Relaxed structures: In4Sn4Bi3Sb

Hydrostatic pressure was applied to In4Sn4Bi3Sb. The atoms and the lattice relaxed at each pressure.

In4Sn4Bi3Sb (P-43m), at 0.5 GPa, relaxed in r2SCAN (VASP):
{"group": "P-43m", "cell": {"a": 7.336}, "sites": [["Bi", "3d", 0, 0, 0.5], ["In", "1a", 0, 0, 0], ["In", "3c", 0, 0.5, 0.5], ["Sb", "1b", 0.5, 0.5, 0.5], ["Sn", "4e", 0.2556, 0.2556, 0.7444]]}

In4Sn4Bi3Sb (P-43m), at 0.5 GPa, relaxed in PBEsol (VASP):
{"group": "P-43m", "cell": {"a": 7.258}, "sites": [["Bi", "3d", 0, 0, 0.5], ["In", "1a", 0, 0, 0], ["In", "3c", 0, 0.5, 0.5], ["Sb", "1b", 0.5, 0.5, 0.5], ["Sn", "4e", 0.255, 0.255, 0.745]]}

In4Sn4Bi3Sb (P-43m), at 1 GPa, relaxed in r2SCAN (VASP):
{"group": "P-43m", "cell": {"a": 7.306}, "sites": [["Bi", "3d", 0, 0, 0.5], ["In", "1a", 0, 0, 0], ["In", "3c", 0, 0.5, 0.5], ["Sb", "1b", 0.5, 0.5, 0.5], ["Sn", "4e", 0.2555, 0.2555, 0.7445]]}

In4Sn4Bi3Sb (P-43m), at 1 GPa, relaxed in PBEsol (VASP):
{"group": "P-43m", "cell": {"a": 7.229}, "sites": [["Bi", "3d", 0, 0, 0.5], ["In", "1a", 0, 0, 0], ["In", "3c", 0, 0.5, 0.5], ["Sb", "1b", 0.5, 0.5, 0.5], ["Sn", "4e", 0.255, 0.255, 0.745]]}

In4Sn4Bi3Sb (P-43m), at 1.5 GPa, relaxed in r2SCAN (VASP):
{"group": "P-43m", "cell": {"a": 7.278}, "sites": [["Bi", "3d", 0, 0, 0.5], ["In", "1a", 0, 0, 0], ["In", "3c", 0, 0.5, 0.5], ["Sb", "1b", 0.5, 0.5, 0.5], ["Sn", "4e", 0.2558, 0.2558, 0.7442]]}

In4Sn4Bi3Sb (P-43m), at 1.5 GPa, relaxed in PBEsol (VASP):
{"group": "P-43m", "cell": {"a": 7.202}, "sites": [["Bi", "3d", 0, 0, 0.5], ["In", "1a", 0, 0, 0], ["In", "3c", 0, 0.5, 0.5], ["Sb", "1b", 0.5, 0.5, 0.5], ["Sn", "4e", 0.2551, 0.2551, 0.7449]]}

In4Sn4Bi3Sb (P-43m), at 2 GPa, relaxed in r2SCAN (VASP):
{"group": "P-43m", "cell": {"a": 7.25}, "sites": [["Bi", "3d", 0, 0, 0.5], ["In", "1a", 0, 0, 0], ["In", "3c", 0, 0.5, 0.5], ["Sb", "1b", 0.5, 0.5, 0.5], ["Sn", "4e", 0.2559, 0.2559, 0.7441]]}

In4Sn4Bi3Sb (P-43m), at 2 GPa, relaxed in PBEsol (VASP):
{"group": "P-43m", "cell": {"a": 7.178}, "sites": [["Bi", "3d", 0, 0, 0.5], ["In", "1a", 0, 0, 0], ["In", "3c", 0, 0.5, 0.5], ["Sb", "1b", 0.5, 0.5, 0.5], ["Sn", "4e", 0.2551, 0.2551, 0.7449]]}
